Relaxed structures: Hf2TaSn2Se10

One point defect at a time was put into Hf2TaSn2Se10: Se vacancy (next to 2 Hf and 1 Sn); Sn interstitial. The perfect cell has 45 atoms. Its lattice was held, and the atoms relaxed.

A neutral Se vacancy (next to 2 Hf and 1 Sn) in Hf2TaSn2Se10 (C2/m), 45-atom cell, relaxed in r2SCAN+D3(BJ):
44
Lattice="7.0267 -5.5805 -0.1464 7.0267 5.5805 -0.1464 -0.5965 0 14.6516" pbc="T T T"
Ta 7.274 -1.881 -0.074
Ta 7.274 1.881 -0.074
Ta 0.227 0 0.074
Se 11.765 0 0.877
Se 4.774 -1.849 1.053
Se 4.774 1.849 1.053
Se 7.919 -3.741 1.609
Se 7.945 0 1.585
Se 7.919 3.741 1.609
Sn 5.414 -3.737 2.827
Sn 5.484 0 2.845
Sn 5.414 3.737 2.827
Se 10.043 -1.872 3.946
Se 10.043 1.872 3.946
Se 3.034 0 4.092
Se 13.302 0 4.436
Se 6.359 -1.901 4.586
Se 6.359 1.901 4.586
Hf 3.993 -1.843 5.726
Hf 10.887 0 5.65
Hf 3.993 1.843 5.726
Se 8.535 -3.856 6.742
Se 8.535 3.856 6.742
Se 8.538 0 6.903
Se 4.854 0 7.427
Se 4.73 -3.73 7.5
Se 4.73 3.73 7.5
Hf 9.302 -2.094 8.311
Hf 9.302 2.094 8.311
Hf 2.529 0 8.763
Se 7.116 -1.81 9.686
Se 7.116 1.81 9.686
Se 0.071 0 9.805
Se 3.341 -1.959 10.296
Se 3.341 1.959 10.296
Sn 7.856 -3.718 11.451
Sn 7.856 3.718 11.451
Sn 7.922 0 11.621
Se 5.599 -3.715 13.041
Se 5.648 0 13.001
Se 5.599 3.715 13.041
Se 8.837 -1.949 13.484
Se 1.753 0 13.526
Se 8.837 1.949 13.484

A neutral Se vacancy (next to 2 Hf and 1 Sn) in Hf2TaSn2Se10 (C2/m), 45-atom cell, relaxed in rVV10:
44
Lattice="7.0111 -5.6864 -0.2562 7.0111 5.6864 -0.2562 -0.8201 0 14.8494" pbc="T T T"
Ta 7.247 -1.928 -0.188
Ta 7.247 1.928 -0.188
Ta 0.238 0 0.046
Se 11.67 0 0.662
Se 4.684 -1.887 0.951
Se 4.684 1.887 0.951
Se 7.885 -3.809 1.516
Se 7.913 0 1.489
Se 7.885 3.809 1.516
Sn 5.31 -3.812 2.785
Sn 5.395 0 2.797
Sn 5.31 3.812 2.785
Se 9.89 -1.903 3.848
Se 9.89 1.903 3.848
Se 2.885 0 4.098
Se 13.216 0 4.328
Se 6.289 -1.936 4.591
Se 6.289 1.936 4.591
Hf 10.77 0 5.575
Hf 3.891 -1.87 5.734
Hf 3.891 1.87 5.734
Se 8.393 -3.923 6.687
Se 8.393 3.923 6.687
Se 8.416 0 6.857
Se 4.768 0 7.45
Se 4.67 -3.795 7.527
Se 4.67 3.795 7.527
Hf 9.208 -2.146 8.271
Hf 9.208 2.146 8.271
Hf 2.424 0 8.85
Se 6.976 -1.823 9.63
Se 6.976 1.823 9.63
Se -0.085 0 9.844
Se 3.279 -1.983 10.377
Se 3.279 1.983 10.377
Sn 7.675 -3.791 11.45
Sn 7.675 3.791 11.45
Sn 7.663 0 11.657
Se 5.329 -3.792 13.112
Se 5.344 0 13.091
Se 5.329 3.792 13.112
Se 8.636 -1.957 13.605
Se 8.636 1.957 13.605
Se 1.602 0 13.789

A neutral Sn interstitial in Hf2TaSn2Se10 (C2/m), 45-atom cell, relaxed in r2SCAN+D3(BJ):
46
Lattice="7.0267 -5.5805 -0.1464 7.0267 5.5805 -0.1464 -0.5965 0 14.6516" pbc="T T T"
Ta 7.188 -1.86 -0.046
Ta 7.254 1.854 -0.038
Ta 0.227 0.006 0.108
Se 11.794 -0.009 0.916
Se 4.737 -1.86 1.064
Se 4.767 1.869 1.063
Se 7.924 -3.706 1.616
Se 7.924 -0.014 1.616
Se 7.956 3.72 1.616
Sn 5.439 -3.726 2.853
Sn 5.439 0.006 2.853
Sn 5.464 3.72 2.856
Se 10.047 -1.86 3.899
Se 10.02 1.875 3.897
Se 2.993 -0.015 4.043
Se 13.334 -0.004 4.439
Se 6.321 -1.86 4.572
Se 6.307 1.864 4.585
Hf 10.878 0.023 5.566
Hf 3.904 -1.86 5.719
Hf 3.851 1.837 5.713
Se 8.53 -3.754 6.77
Se 8.53 0.034 6.77
Se 8.562 3.72 6.804
Se 4.858 -3.734 7.359
Se 4.858 0.014 7.359
Se 4.752 3.72 7.386
Hf 9.259 -1.86 8.422
Hf 9.545 1.895 8.438
Hf 2.518 -0.035 8.584
Se 7.211 1.782 9.636
Se 6.996 -1.86 9.683
Se 0.184 0.078 9.782
Se 3.533 -1.86 10.229
Se 10.25 0.01 10.159
Se 3.223 1.85 10.305
Sn 5.327 3.72 10.25
Sn 7.8 -3.681 11.558
Sn 7.8 -0.04 11.558
Sn 8.33 3.72 11.596
Se 5.549 -3.733 13.075
Se 5.549 0.013 13.075
Se 5.634 3.72 13.124
Se 8.754 -1.86 13.432
Se 8.836 1.769 13.494
Se 1.809 0.091 13.64

A neutral Sn interstitial in Hf2TaSn2Se10 (C2/m), 45-atom cell, relaxed in rVV10:
46
Lattice="7.0111 -5.6864 -0.2562 7.0111 5.6864 -0.2562 -0.8201 0 14.8494" pbc="T T T"
Ta 7.174 -1.895 -0.187
Ta 7.256 1.876 -0.143
Ta 0.245 0.019 0.114
Se 11.703 -0.009 0.715
Se 4.659 -1.895 0.966
Se 4.691 1.905 0.971
Se 7.89 -3.772 1.526
Se 7.89 -0.019 1.526
Se 7.938 3.791 1.525
Sn 5.331 -3.797 2.816
Sn 5.331 0.006 2.816
Sn 5.381 3.791 2.819
Se 9.891 -1.895 3.785
Se 9.854 1.91 3.795
Se 2.843 -0.014 4.051
Se 13.243 -0.001 4.336
Se 6.24 -1.895 4.577
Se 6.232 1.896 4.592
Hf 10.743 0.017 5.473
Hf 3.781 -1.895 5.734
Hf 3.732 1.879 5.73
Se 8.383 -3.821 6.708
Se 8.383 0.031 6.708
Se 8.41 3.791 6.743
Se 4.775 -3.805 7.376
Se 4.775 0.014 7.376
Se 4.671 3.791 7.392
Hf 9.148 -1.895 8.386
Hf 9.428 1.929 8.39
Hf 2.417 -0.034 8.647
Se 6.826 -1.895 9.587
Se 7.052 1.814 9.557
Se 0.041 0.081 9.813
Se 10.125 0.027 10.137
Se 3.488 -1.895 10.297
Se 3.114 1.869 10.393
Sn 5.226 3.791 10.365
Sn 7.581 -3.748 11.556
Sn 7.581 -0.043 11.556
Sn 8.248 3.791 11.602
Se 5.271 -3.806 13.157
Se 5.271 0.015 13.157
Se 5.303 3.791 13.277
Se 8.563 -1.895 13.56
Se 8.647 1.805 13.618
Se 1.636 0.09 13.874
